ScTiCo2 (P4/mmm)

The starting structure is a calculated one from the Open Quantum Materials Database.

GPAW relaxed the cell in PBEsol, with GPAW's PBE PAW data sets, plane waves to 650 eV, Gaussian smearing of 0.1 eV. That geometry also served for r2SCAN+SOC (VASP). A copy was also relaxed with the machine-learned potential PET-OMat-S and r2SCAN (VASP).

Computing times, on virtual CPUs of a shared AMD EPYC server
Method | k-points | One run
PBEsol (GPAW) | 13×13×6 | 4.6 min on 4 CPUs
r2SCAN (VASP) | 13×13×6 | not given
r2SCAN+SOC (VASP) | 13×13×6 | not given
OFR2 (VASP) | 13×13×6 | not given
HSE06 (VASP) | 10×10×6 | not given
RPA@PBEsol (VASP) | n/a | not given
PET-OMat-S | n/a | under 1 s on 1 CPU
One run is the wall time to compute the 4-atom cell from scratch, at fixed geometry with those k-points, plus any analysis of its bands, orbitals and charges, which differs between methods. HSE06 (VASP) takes its exact exchange from every second k-point along each axis. The RPA's time for a cell covers about twenty starts of its program, on the primitive cell and several k-meshes, which count as one run.

The Fermi velocity is from interpolated bands, which at times puts it 10 to 20% too low. The density of states is a broadened average over interpolated bands, and can be 20% or more from the value at the Fermi level itself. Bulk ScTiCo2 was computed with parallel spins. At its relaxed geometry under PBEsol, the lower of two antiparallel starts ends within 15 meV per magnetic atom, so the true order is left open.

The crystal is tetragonal (P4/mmm). Its primitive cell in extended XYZ format, in Å:
4
Lattice="2.9891 0 0 0 2.9891 0 0 0 6.135" pbc="T T T"
Sc 0 0 0
Ti 0 0 3.067
Co 1.495 1.495 1.679
Co 1.495 1.495 4.456

Property | PBEsol | r2SCAN+SOC | PET-OMat-S | r2SCAN
Formation energy (eV/atom) | −0.410 | n/a | −0.395 | −0.409
Spin moment per atom (μB) | 0.23 | 0.28 | n/a | 0.28
Volume per atom (Å³) | 13.70 | n/a | 14.24 | 14.41
Bulk modulus (GPa) | n/a | n/a | 130 | n/a
Density of states at E_F (states/eV per atom) | 0.72 | 0.38 | n/a | 0.38
Mean Fermi velocity (10⁵ m/s) | 3.1 | n/a | n/a | 5.0

It has no band gap in PBEsol. All-electron LDA (VWN) in the program FLEUR disagrees on the spin moment per atom, giving 0.00 μB. Local-orbital LDA in the program SIESTA disagrees on the spin moment per atom, giving 0.00 μB.

At 0 K, PET-OMat-S finds no imaginary vibration in a supercell of 16 atoms. The RPA's numerical error is about 5 meV per atom in a crystal with a clear gap and 15 in one without (40 in a magnetic metal), or at times three times that, so it doesn't resolve smaller differences. Its formation energies count from magnetic elements whose own energies can be 0.1 to 0.2 eV per atom off. In RPA@PBEsol (VASP), at the PBEsol geometry and so with some strain energy, this crystal's formation energy from the elements is −0.322 eV/atom.